Relaxed structures: Bi2Se3

Films of Bi2Se3 with (100) faces were cut to different thicknesses. Each has the bulk's composition, and bare surfaces. The in-plane lattice was held at the bulk's, and all atoms relaxed.

Bi2Se3 (Pnma), relaxed in LDA (GPAW):
{"group": "Pnma", "cell": {"a": 11.507, "b": 4.075, "c": 11.281}, "sites": [["Bi", "4c", 0.0029, 0.25, 0.3281], ["Bi", "4c", 0.1628, 0.75, 0.0369], ["Se", "4c", 0.0555, 0.25, 0.8668], ["Se", "4c", 0.127, 0.75, 0.444], ["Se", "4c", 0.2206, 0.25, 0.2007]]}

The (100) surface of Bi2Se3 (Pnma), 5.8 Å film, relaxed in LDA (GPAW):
10
Lattice="4.0753 0 0 0 11.2805 0 0 0 18.1286" pbc="T T F"
Se 1.019 3.464 6.379
Se 3.056 0.422 7.388
Bi 3.056 5.101 7.363
Se 1.019 7.298 8.358
Bi 1.019 1.768 8.683
Bi 3.056 9.513 9.446
Se 3.056 3.982 9.771
Se 1.019 10.858 10.74
Bi 1.019 6.18 10.766
Se 3.056 7.817 11.749

The (100) surface of Bi2Se3 (Pnma), 11.6 Å film, relaxed in LDA (GPAW):
20
Lattice="4.0753 0 0 0 11.2805 0 0 0 23.9513" pbc="T T F"
Se 1.019 3.476 6.451
Bi 3.056 5.15 7.339
Se 3.056 0.536 7.458
Se 1.019 7.239 8.445
Bi 1.019 1.826 8.792
Bi 3.056 9.337 9.269
Se 3.056 4.11 9.789
Se 1.019 10.732 10.603
Bi 1.019 6.073 10.944
Se 3.056 7.922 11.683
Se 1.019 2.282 12.268
Bi 3.056 0.433 13.008
Se 3.056 5.092 13.348
Se 1.019 9.751 14.162
Bi 1.019 3.697 14.682
Bi 3.056 7.466 15.159
Se 3.056 1.599 15.506
Se 1.019 6.176 16.493
Bi 1.019 10.79 16.613
Se 3.056 9.116 17.501

The (100) surface of Bi2Se3 (Pnma), 17.5 Å film, relaxed in LDA (GPAW):
30
Lattice="4.0753 0 0 0 11.2805 0 0 0 29.774" pbc="T T F"
Se 1.019 3.396 6.468
Bi 3.056 5.072 7.361
Se 3.056 0.453 7.463
Se 1.019 7.139 8.48
Bi 1.019 1.741 8.803
Bi 3.056 9.276 9.27
Se 3.056 4.018 9.81
Se 1.019 10.647 10.609
Bi 1.019 5.966 10.973
Se 3.056 7.83 11.682
Se 1.019 2.264 12.316
Bi 3.056 0.436 13.014
Se 3.056 5.027 13.41
Se 1.019 9.77 14.245
Bi 1.019 3.67 14.796
Bi 3.056 7.61 14.978
Se 3.056 1.511 15.529
Se 1.019 6.253 16.364
Bi 1.019 10.844 16.76
Se 3.056 9.017 17.458
Se 1.019 3.45 18.092
Bi 3.056 5.314 18.801
Se 3.056 0.633 19.165
Se 1.019 7.263 19.964
Bi 1.019 2.005 20.504
Bi 3.056 9.539 20.971
Se 3.056 4.141 21.294
Se 1.019 10.827 22.311
Bi 1.019 6.209 22.413
Se 3.056 7.884 23.306
